Relaxed structures: Cs5CuSb2

In Cs5CuSb2, a fraction x of the Sb atoms was replaced by As. Every composition used one cell of 8 atoms with 2 of these sites, and the atoms and the lattice relaxed.

Cs5CuSb2 (R-3m), relaxed in LDA (GPAW):
{"group": "R-3m", "cell": {"a": 6.215, "c": 28.554}, "sites": [["Cs", "3a", 0, 0, 0], ["Cs", "6c", 0, 0, 0.1421], ["Cs", "6c", 0, 0, 0.2845], ["Cu", "3b", 0, 0, 0.5], ["Sb", "6c", 0, 0, 0.4146]]}

Cs5CuSb2 (R-3m), relaxed in r2SCAN+D3(BJ)-ATM (our DFT code):
{"group": "R-3m", "cell": {"a": 6.423, "c": 29.356}, "sites": [["Cs", "3a", 0, 0, 0], ["Cs", "6c", 0, 0, 0.1419], ["Cs", "6c", 0, 0, 0.2841], ["Cu", "3b", 0, 0, 0.5], ["Sb", "6c", 0, 0, 0.4154]]}

Cs5CuSbAs (R3m), relaxed in PBEsol (our DFT code):
{"group": "R3m", "cell": {"a": 6.235, "c": 28.298}, "sites": [["As", "3a", 0, 0, 0.5866], ["Cs", "3a", 0, 0, 0.1397], ["Cs", "3a", 0, 0, 0.2805], ["Cs", "3a", 0, 0, 0.7122], ["Cs", "3a", 0, 0, 0.8589], ["Cs", "3a", 0, 0, 0.9988], ["Cu", "3a", 0, 0, 0.506], ["Sb", "3a", 0, 0, 0.4173]]}

Cs5CuSbAs (R3m), relaxed in LDA (GPAW):
{"group": "R3m", "cell": {"a": 6.112, "c": 27.769}, "sites": [["As", "3a", 0, 0, 0.4131], ["Cs", "3a", 0, 0, 0.0014], ["Cs", "3a", 0, 0, 0.1415], ["Cs", "3a", 0, 0, 0.2878], ["Cs", "3a", 0, 0, 0.7194], ["Cs", "3a", 0, 0, 0.859], ["Cu", "3a", 0, 0, 0.4945], ["Sb", "3a", 0, 0, 0.5833]]}

Cs5CuSbAs (R3m), relaxed in r2SCAN+D3(BJ)-ATM (our DFT code):
{"group": "R3m", "cell": {"a": 6.309, "c": 28.528}, "sites": [["As", "3a", 0, 0, 0.5863], ["Cs", "3a", 0, 0, 0.1408], ["Cs", "3a", 0, 0, 0.2803], ["Cs", "3a", 0, 0, 0.7123], ["Cs", "3a", 0, 0, 0.8578], ["Cs", "3a", 0, 0, 0.9985], ["Cu", "3a", 0, 0, 0.5062], ["Sb", "3a", 0, 0, 0.4178]]}

Cs5CuAs2 (R-3m), relaxed in LDA (GPAW):
{"group": "R-3m", "cell": {"a": 6.004, "c": 26.949}, "sites": [["As", "6c", 0, 0, 0.4152], ["Cs", "3a", 0, 0, 0], ["Cs", "6c", 0, 0, 0.1395], ["Cs", "6c", 0, 0, 0.2836], ["Cu", "3b", 0, 0, 0.5]]}

Cs5CuAs2 (R-3m), relaxed in r2SCAN+D3(BJ)-ATM (our DFT code):
{"group": "R-3m", "cell": {"a": 6.187, "c": 27.674}, "sites": [["As", "6c", 0, 0, 0.4163], ["Cs", "3a", 0, 0, 0], ["Cs", "6c", 0, 0, 0.14], ["Cs", "6c", 0, 0, 0.2835], ["Cu", "3b", 0, 0, 0.5]]}
